Relaxed structures: La3In5

In La3In5, one In atom in 20 (site 3 of 3) was replaced by Ge or Sn. All runs used one cell of 32 atoms, in which the atoms and the lattice relaxed.

La3In5 (Cmcm), relaxed in PBEsol:
{"group": "Cmcm", "cell": {"a": 10.294, "b": 8.357, "c": 10.523}, "sites": [["In", "4c", 0, 0.488, 0.75], ["In", "8f", 0, 0.1955, 0.5521], ["In", "8g", 0.21, 0.2144, 0.75], ["La", "4c", 0, 0.1292, 0.25], ["La", "8e", 0.2053, 0.5, 0]]}

La3In5 (Cmcm), relaxed in HISS:
{"group": "Cmcm", "cell": {"a": 10.39, "b": 8.453, "c": 10.731}, "sites": [["In", "4c", 0, 0.4789, 0.75], ["In", "8f", 0, 0.1902, 0.5546], ["In", "8g", 0.207, 0.2073, 0.75], ["La", "4c", 0, 0.1393, 0.25], ["La", "8e", 0.2022, 0.5, 0]]}

La3In5 (Cmcm), relaxed in HSE06:
{"group": "Cmcm", "cell": {"a": 10.399, "b": 8.459, "c": 10.729}, "sites": [["In", "4c", 0, 0.4813, 0.75], ["In", "8f", 0, 0.191, 0.5533], ["In", "8g", 0.2084, 0.2082, 0.75], ["La", "4c", 0, 0.1371, 0.25], ["La", "8e", 0.2025, 0.5, 0]]}

Ge substituting for In (site 3 of 3) in La3In5 (Cmcm), 1 in 20, relaxed in r2SCAN:
32
Lattice="0.136 8.476 0 -10.4556 -0.1671 0 5.1598 -4.1545 10.586" pbc="T T T"
La -7.355 -0.132 0.098
La -2.089 4.119 0.208
In 0.088 6.844 0.571
In -5.22 2.479 0.657
In -5.038 0.104 2.646
La -0.177 1.213 2.646
In -7.491 2.315 2.646
Ge -3.125 2.368 2.646
In 0.269 4.432 2.646
La -5.126 5.318 2.646
In -8.208 6.518 2.646
In -2.083 6.664 2.646
In -5.22 2.479 4.636
In -0.048 -1.632 4.722
La -2.089 4.119 5.085
La -7.355 -0.132 5.195
La -3.09 -0.018 5.357
La 2.215 4.29 5.385
In 0.083 1.633 5.899
In -5.087 5.828 5.884
In -3.028 -2.561 7.919
In 3.046 -2.33 7.945
In -2.114 1.824 7.934
La -5.155 2.999 7.893
In -0.059 4.094 7.915
La 0.004 -1.155 7.986
In -5.355 -0.227 7.964
In 2.268 1.761 7.96
In -5.213 -2.689 9.98
In 0.073 1.673 9.995
La 2.069 -4.172 10.522
La -3.081 -0.031 10.494

Ge substituting for In (site 3 of 3) in La3In5 (Cmcm), 1 in 20, relaxed in PBEsol:
32
Lattice="0.0861 8.3551 0 -10.3073 -0.1055 0 5.1106 -4.1248 10.4" pbc="T T T"
La -7.28 -0.086 0.055
La -2.106 4.067 0.181
In 0.055 6.715 0.522
In -5.161 2.437 0.63
In -5.046 0.045 2.6
La -0.183 1.13 2.6
In -7.43 2.265 2.6
Ge -3.054 2.311 2.6
In 0.205 4.314 2.6
La -5.079 5.185 2.6
In -8.091 6.465 2.6
In -2.105 6.54 2.6
In -5.161 2.437 4.57
In -0.031 -1.64 4.678
La -2.106 4.067 5.019
La -7.28 -0.086 5.145
La -3.019 0.009 5.215
La 2.192 4.212 5.26
In 0.073 1.637 5.776
In -5.058 5.813 5.752
La -5.109 3.065 7.74
In -2.951 -2.458 7.764
In 2.976 -2.288 7.811
In -5.216 -0.127 7.821
In -2.135 1.837 7.789
In 2.246 1.772 7.836
In -0.02 4.103 7.779
La 0.001 -1.06 7.86
In -5.124 -2.593 9.824
In 0.053 1.688 9.848
La -3.004 -0.019 10.34
La 2.091 -4.116 10.385

Ge substituting for In (site 3 of 3) in La3In5 (Cmcm), 1 in 20, relaxed in HSE06:
32
Lattice="0.1205 8.4535 0 -10.4291 -0.1478 0 5.1543 -4.1528 10.5963" pbc="T T T"
La -7.332 -0.117 0.086
La -2.087 4.109 0.204
In -5.212 2.488 0.649
In 0.082 6.834 0.558
In -5.039 0.104 2.649
La -0.183 1.208 2.649
In -7.486 2.32 2.649
Ge -3.113 2.374 2.649
In 0.258 4.419 2.649
La -5.12 5.305 2.649
In -8.187 6.535 2.649
In -2.095 6.657 2.649
In -5.212 2.488 4.649
In -0.039 -1.62 4.74
La -2.087 4.109 5.094
La -7.332 -0.117 5.212
La -3.086 -0.009 5.347
La 2.199 4.273 5.376
In 0.077 1.62 5.897
In -5.09 5.816 5.88
In -3.009 -2.559 7.924
In -2.131 1.81 7.941
La -5.151 3.009 7.897
In -0.046 4.093 7.924
In 3.024 -2.343 7.954
La 0.003 -1.144 7.997
In -5.32 -0.208 7.971
In 2.265 1.742 7.97
In -5.198 -2.681 9.998
In 0.065 1.663 10.014
La 2.068 -4.162 10.548
La -3.076 -0.027 10.518

Sn substituting for In (site 3 of 3) in La3In5 (Cmcm), 1 in 20, relaxed in r2SCAN:
32
Lattice="0.0904 8.4836 0 -10.4939 -0.1113 0 5.2018 -4.1862 10.6338" pbc="T T T"
La -7.395 -0.098 0.053
La -2.094 4.197 0.081
In -5.279 2.52 0.579
In 0.056 6.845 0.586
In -5.172 0.109 2.658
La -0.039 1.181 2.658
In -7.464 2.378 2.658
Sn -3.085 2.389 2.658
In 0.18 4.421 2.658
La -5.177 5.351 2.658
In -8.261 6.569 2.658
In -2.121 6.668 2.658
In -0.034 -1.639 4.731
In -5.279 2.52 4.738
La -2.094 4.197 5.235
La -7.395 -0.098 5.264
La -3.112 -0.018 5.347
La 2.189 4.282 5.377
In 0.053 1.645 5.913
In -5.157 5.838 5.909
In -3.051 -2.503 7.972
In 3.063 -2.374 7.985
La 0.004 -1.165 7.979
In -5.323 -0.212 7.978
In -2.139 1.812 7.965
In 2.241 1.794 7.978
La -5.198 3.022 7.972
In -0.031 4.086 7.973
In -5.239 -2.653 10.037
In 0.045 1.652 10.042
La 2.09 -4.204 10.603
La -3.103 -0.016 10.574

Sn substituting for In (site 3 of 3) in La3In5 (Cmcm), 1 in 20, relaxed in PBEsol:
32
Lattice="0.0382 8.3607 0 -10.3296 -0.0469 0 5.1457 -4.1569 10.4673" pbc="T T T"
La -3.04 -0.001 0.003
La -2.112 4.15 0.047
La -7.264 8.313 0.016
In -5.199 2.489 0.542
In 0.019 6.718 0.55
In -5.144 0.067 2.617
La -0.041 1.09 2.617
In -7.373 2.342 2.617
Sn -3.009 2.357 2.617
In 0.097 4.292 2.617
La -5.124 5.224 2.617
In -8.131 6.511 2.617
In -2.147 6.545 2.617
In -0.019 -1.642 4.683
In -5.199 2.489 4.692
La -7.302 -0.048 5.218
La -3.04 -0.001 5.231
La -2.112 4.15 5.186
La 2.153 4.202 5.257
In 0.034 1.648 5.794
In -5.123 5.812 5.789
In -2.972 -2.399 7.844
In -2.154 1.809 7.84
La -5.138 3.086 7.849
In -0.004 4.092 7.848
In 2.992 -2.348 7.861
La 0.008 -1.071 7.852
In -5.188 -0.112 7.853
In 2.212 1.805 7.857
In -5.15 -2.556 9.907
In 0.023 1.655 9.912
La -3.031 -0.002 10.444

Sn substituting for In (site 3 of 3) in La3In5 (Cmcm), 1 in 20, relaxed in HISS:
32
Lattice="0.1081 8.455 0 -10.4537 -0.1333 0 5.1728 -4.1608 10.6521" pbc="T T T"
La -7.356 -0.114 0.068
La -2.068 4.174 0.097
In -5.253 2.516 0.587
In 0.071 6.839 0.591
In -5.126 0.114 2.663
La -0.043 1.194 2.663
In -7.431 2.384 2.663
Sn -3.081 2.385 2.663
In 0.211 4.423 2.663
La -5.147 5.335 2.663
In -8.224 6.544 2.663
In -2.098 6.669 2.663
In -0.038 -1.616 4.735
In -5.253 2.516 4.739
La -2.068 4.174 5.229
La -7.356 -0.114 5.258
La -3.108 -0.021 5.367
La 2.18 4.273 5.396
In 0.058 1.624 5.929
In -5.121 5.794 5.924
In -3.044 -2.539 7.987
In 3.05 -2.374 7.998
La 0.002 -1.173 7.994
In -5.322 -0.235 7.991
In -2.123 1.787 7.98
In 2.237 1.755 7.991
La -5.171 2.988 7.984
In -0.041 4.059 7.987
In -5.223 -2.67 10.049
In 0.051 1.633 10.054
La 2.065 -4.182 10.611
La -3.101 -0.021 10.582

Sn substituting for In (site 3 of 3) in La3In5 (Cmcm), 1 in 20, relaxed in HSE06:
32
Lattice="0.0796 8.4609 0 -10.4566 -0.098 0 5.1885 -4.1814 10.6532" pbc="T T T"
La -7.284 8.372 0.046
La -2.088 4.184 0.08
In -5.261 2.528 0.571
In 0.051 6.836 0.576
In -5.159 0.107 2.663
La -0.047 1.175 2.663
In -7.45 2.392 2.663
Sn -3.07 2.399 2.663
In 0.172 4.404 2.663
La -5.162 5.334 2.663
In -8.227 6.58 2.663
In -2.129 6.666 2.663
In -0.028 -1.624 4.75
In -5.261 2.528 4.755
La -2.088 4.184 5.246
La -7.364 -0.089 5.28
La -3.105 -0.011 5.346
La 2.171 4.268 5.378
In 0.049 1.631 5.915
In -5.148 5.822 5.91
In -3.027 -2.508 7.986
In 3.04 -2.388 8
La 0.004 -1.153 7.995
In -5.293 -0.195 7.992
In -2.149 1.793 7.98
In 2.241 1.771 7.994
La -5.184 3.029 7.985
In -0.025 4.084 7.988
In -5.219 -2.648 10.064
In 0.04 1.64 10.07
La 2.083 -4.193 10.634
La -3.097 -0.012 10.602
